Relaxed structures: Rb2NaMnF6

The outermost plane of F on both faces of a (100) film of Rb2NaMnF6 was replaced by H, Cl or Br. The film has 40 atoms in its cell. They relaxed, at the in-plane lattice that an earlier step gave it.

A (100) film of Rb2NaMnF6, about 12 Å thick, spin-polarized, relaxed in PBEsol:
40
Lattice="8.738 0 0 0 5.8732 0 0 0 24.4414" pbc="T T F"
F 0 1.598 6.599
F 0 4.276 6.599
Rb 1.95 0 7.827
Rb 6.788 0 7.827
Mn 0 2.937 7.82
F 2.182 2.937 7.897
Na 4.369 2.937 7.949
F 6.556 2.937 7.897
F 0 1.624 9.188
F 0 4.249 9.188
F 4.369 1.286 9.364
F 4.369 4.588 9.364
F 2.257 0 10.727
Mn 4.369 0 10.703
F 6.481 0 10.727
Na 0 0 10.801
Rb 2.147 2.937 10.757
Rb 6.591 2.937 10.757
F 4.369 1.324 12.011
F 4.369 4.55 12.011
F 0 1.613 12.431
F 0 4.26 12.431
Na 4.369 2.937 13.641
Rb 2.222 0 13.685
Rb 6.516 0 13.685
Mn 0 2.937 13.738
F 2.112 2.937 13.715
F 6.626 2.937 13.715
F 0 1.651 15.078
F 0 4.222 15.078
F 4.369 1.312 15.254
F 4.369 4.561 15.254
Na 0 0 16.492
F 2.187 0 16.544
F 6.551 0 16.544
Mn 4.369 0 16.622
Rb 2.419 2.937 16.614
Rb 6.319 2.937 16.614
F 4.369 1.339 17.842
F 4.369 4.534 17.842

A (100) film of Rb2NaMnF6, about 12 Å thick, spin-polarized, relaxed in r2SCAN:
40
Lattice="8.738 0 0 0 5.8732 0 0 0 24.4414" pbc="T T F"
F 0 1.594 6.598
F 0 4.279 6.598
Rb 1.97 0 7.812
Rb 6.768 0 7.812
Mn 0 2.937 7.822
F 2.178 2.937 7.897
F 6.56 2.937 7.897
Na 4.369 2.937 7.958
F 0 1.62 9.194
F 0 4.253 9.194
F 4.369 1.291 9.368
F 4.369 4.582 9.368
F 2.264 0 10.728
Mn 4.369 0 10.711
F 6.474 0 10.728
Na 0 0 10.792
Rb 2.15 2.937 10.763
Rb 6.588 2.937 10.763
F 4.369 1.328 12.022
F 4.369 4.545 12.022
F 0 1.609 12.419
F 0 4.264 12.419
Na 4.369 2.937 13.65
Rb 2.219 0 13.679
Rb 6.519 0 13.679
Mn 0 2.937 13.731
F 2.105 2.937 13.714
F 6.633 2.937 13.714
F 0 1.645 15.074
F 0 4.228 15.074
F 4.369 1.317 15.248
F 4.369 4.556 15.248
Na 0 0 16.483
F 2.191 0 16.544
F 6.547 0 16.544
Mn 4.369 0 16.62
Rb 2.399 2.937 16.63
Rb 6.339 2.937 16.63
F 4.369 1.343 17.843
F 4.369 4.53 17.843

A (100) film of Rb2NaMnF6, about 12 Å thick, with H for the outermost F, spin-polarized, relaxed in PBEsol:
40
Lattice="8.738 0 0 0 5.8732 0 0 0 24.2426" pbc="T T F"
H 0 1.945 6.377
H 0 3.928 6.377
Mn 0 2.937 7.636
F 2.053 2.937 7.691
F 6.685 2.937 7.691
Na 4.369 2.937 7.796
Rb 2.017 0 7.877
Rb 6.721 0 7.877
F 0 1.53 8.988
F 0 4.343 8.988
F 4.369 1.305 9.156
F 4.369 4.568 9.156
F 2.258 0 10.608
Mn 4.369 0 10.587
F 6.48 0 10.608
Na 0 0 10.701
Rb 2.141 2.937 10.702
Rb 6.597 2.937 10.702
F 4.369 1.367 11.929
F 4.369 4.506 11.929
F 0 1.57 12.314
F 0 4.304 12.314
Rb 2.228 0 13.541
Rb 6.51 0 13.541
Na 4.369 2.937 13.541
F 2.111 2.937 13.634
F 6.627 2.937 13.634
Mn 0 2.937 13.656
F 0 1.631 15.087
F 0 4.242 15.087
F 4.369 1.407 15.255
F 4.369 4.467 15.255
Na 0 0 16.447
Rb 2.352 2.937 16.366
Rb 6.386 2.937 16.366
F 2.316 0 16.552
Mn 4.369 0 16.607
F 6.422 0 16.552
H 4.369 0.992 17.866
H 4.369 4.881 17.866

A (100) film of Rb2NaMnF6, about 12 Å thick, with H for the outermost F, spin-polarized, relaxed in r2SCAN:
40
Lattice="8.738 0 0 0 5.8732 0 0 0 24.2426" pbc="T T F"
H 0 1.868 6.398
H 0 4.005 6.398
Mn 0 2.937 7.623
Rb 2.003 0 7.818
Rb 6.735 0 7.818
F 2.196 2.937 7.769
F 6.542 2.937 7.769
Na 4.369 2.937 7.866
F 0 1.543 9.019
F 0 4.33 9.019
F 4.369 1.291 9.274
F 4.369 4.582 9.274
F 2.269 0 10.644
Mn 4.369 0 10.633
F 6.469 0 10.644
Rb 2.12 2.937 10.641
Rb 6.618 2.937 10.641
Na 0 0 10.68
F 4.369 1.333 11.942
F 4.369 4.54 11.942
F 0 1.603 12.3
F 0 4.27 12.3
Rb 2.249 0 13.602
Rb 6.489 0 13.602
Mn 0 2.937 13.609
F 2.1 2.937 13.598
Na 4.369 2.937 13.562
F 6.638 2.937 13.598
F 0 1.646 14.969
F 0 4.228 14.969
F 4.369 1.394 15.224
F 4.369 4.479 15.224
Na 0 0 16.376
Rb 2.366 2.937 16.425
Rb 6.372 2.937 16.425
F 2.173 0 16.473
F 6.565 0 16.473
Mn 4.369 0 16.619
H 4.369 1.069 17.845
H 4.369 4.804 17.845

A (100) film of Rb2NaMnF6, about 12 Å thick, with Cl for the outermost F, spin-polarized, relaxed in PBEsol:
40
Lattice="8.738 0 0 0 5.8732 0 0 0 24.2426" pbc="T T F"
Cl 0 1.466 5.957
Cl 0 4.407 5.957
Mn 0 2.937 7.59
Rb 2.078 0 7.845
Rb 6.66 0 7.845
F 2.178 2.937 7.809
Na 4.369 2.937 7.838
F 6.56 2.937 7.809
F 0 1.6 8.985
F 0 4.273 8.985
F 4.369 1.293 9.307
F 4.369 4.58 9.307
Rb 2.125 2.937 10.634
Rb 6.613 2.937 10.634
Na 0 0 10.65
F 2.26 0 10.665
Mn 4.369 0 10.651
F 6.478 0 10.665
F 4.369 1.322 11.955
F 4.369 4.552 11.955
F 0 1.615 12.288
F 0 4.258 12.288
Rb 2.244 0 13.609
Rb 6.494 0 13.609
Mn 0 2.937 13.591
F 2.109 2.937 13.578
Na 4.369 2.937 13.592
F 6.629 2.937 13.578
F 0 1.644 14.936
F 0 4.229 14.936
F 4.369 1.337 15.257
F 4.369 4.536 15.257
Na 0 0 16.405
F 2.191 0 16.434
F 6.547 0 16.434
Rb 2.291 2.937 16.397
Rb 6.447 2.937 16.397
Mn 4.369 0 16.653
Cl 4.369 1.47 18.286
Cl 4.369 4.403 18.286

A (100) film of Rb2NaMnF6, about 12 Å thick, with Cl for the outermost F, spin-polarized, relaxed in r2SCAN:
40
Lattice="8.738 0 0 0 5.8732 0 0 0 24.2426" pbc="T T F"
Cl 0 1.467 5.923
Cl 0 4.407 5.923
Mn 0 2.937 7.584
Rb 2.103 0 7.826
Rb 6.635 0 7.826
F 2.178 2.937 7.803
F 6.56 2.937 7.803
Na 4.369 2.937 7.85
F 0 1.592 8.983
F 0 4.281 8.983
F 4.369 1.299 9.316
F 4.369 4.574 9.316
Na 0 0 10.637
Rb 2.128 2.937 10.637
Rb 6.61 2.937 10.637
F 2.268 0 10.668
Mn 4.369 0 10.662
F 6.47 0 10.668
F 4.369 1.326 11.968
F 4.369 4.547 11.968
F 0 1.61 12.274
F 0 4.263 12.274
Rb 2.241 0 13.605
Rb 6.497 0 13.605
Mn 0 2.937 13.58
F 2.101 2.937 13.575
Na 4.369 2.937 13.606
F 6.637 2.937 13.575
F 0 1.637 14.927
F 0 4.236 14.927
F 4.369 1.345 15.26
F 4.369 4.528 15.26
Na 0 0 16.392
F 2.191 0 16.44
F 6.547 0 16.44
Rb 2.266 2.937 16.416
Rb 6.472 2.937 16.416
Mn 4.369 0 16.658
Cl 4.369 1.47 18.32
Cl 4.369 4.403 18.32

A (100) film of Rb2NaMnF6, about 12 Å thick, with Br for the outermost F, spin-polarized, relaxed in PBEsol:
40
Lattice="8.738 0 0 0 5.8732 0 0 0 24.2426" pbc="T T F"
Br 0 1.453 5.657
Br 0 4.421 5.657
Mn 0 2.937 7.585
F 2.151 2.937 7.765
Na 4.369 2.937 7.822
F 6.587 2.937 7.765
Rb 2.076 0 7.879
Rb 6.662 0 7.879
F 0 1.553 8.987
F 0 4.32 8.987
F 4.369 1.297 9.286
F 4.369 4.576 9.286
Mn 4.369 0 10.644
Rb 2.114 2.937 10.634
Rb 6.624 2.937 10.634
Na 0 0 10.664
F 2.265 0 10.667
F 6.473 0 10.667
F 4.369 1.327 11.949
F 4.369 4.546 11.949
F 0 1.609 12.293
F 0 4.264 12.293
Rb 2.255 0 13.608
Rb 6.483 0 13.608
Mn 0 2.937 13.599
F 2.104 2.937 13.576
Na 4.369 2.937 13.578
F 6.634 2.937 13.576
F 0 1.64 14.957
F 0 4.233 14.957
F 4.369 1.384 15.256
F 4.369 4.49 15.256
Na 0 0 16.42
Rb 2.293 2.937 16.364
Rb 6.445 2.937 16.364
F 2.218 0 16.477
F 6.52 0 16.477
Mn 4.369 0 16.658
Br 4.369 1.484 18.585
Br 4.369 4.389 18.585

A (100) film of Rb2NaMnF6, about 12 Å thick, with Br for the outermost F, spin-polarized, relaxed in r2SCAN:
40
Lattice="8.738 0 0 0 5.8732 0 0 0 24.2426" pbc="T T F"
Br 0 1.449 5.49
Br 0 4.425 5.49
Mn 0 2.937 7.592
F 2.153 2.937 7.734
F 6.585 2.937 7.734
Na 4.369 2.937 7.821
Rb 2.071 0 7.851
Rb 6.667 0 7.851
F 0 1.512 9.015
F 0 4.361 9.015
F 4.369 1.298 9.283
F 4.369 4.575 9.283
Mn 4.369 0 10.64
Rb 2.1 2.937 10.623
Rb 6.638 2.937 10.623
Na 0 0 10.676
F 2.277 0 10.669
F 6.461 0 10.669
F 4.369 1.329 11.942
F 4.369 4.544 11.942
F 0 1.608 12.301
F 0 4.266 12.301
Rb 2.269 0 13.619
Rb 6.469 0 13.619
Mn 0 2.937 13.602
F 2.092 2.937 13.573
Na 4.369 2.937 13.567
F 6.646 2.937 13.573
F 0 1.639 14.959
F 0 4.234 14.959
F 4.369 1.425 15.228
F 4.369 4.448 15.228
Na 0 0 16.422
Rb 2.298 2.937 16.391
Rb 6.44 2.937 16.391
F 2.216 0 16.508
F 6.522 0 16.508
Mn 4.369 0 16.65
Br 4.369 1.488 18.753
Br 4.369 4.385 18.753
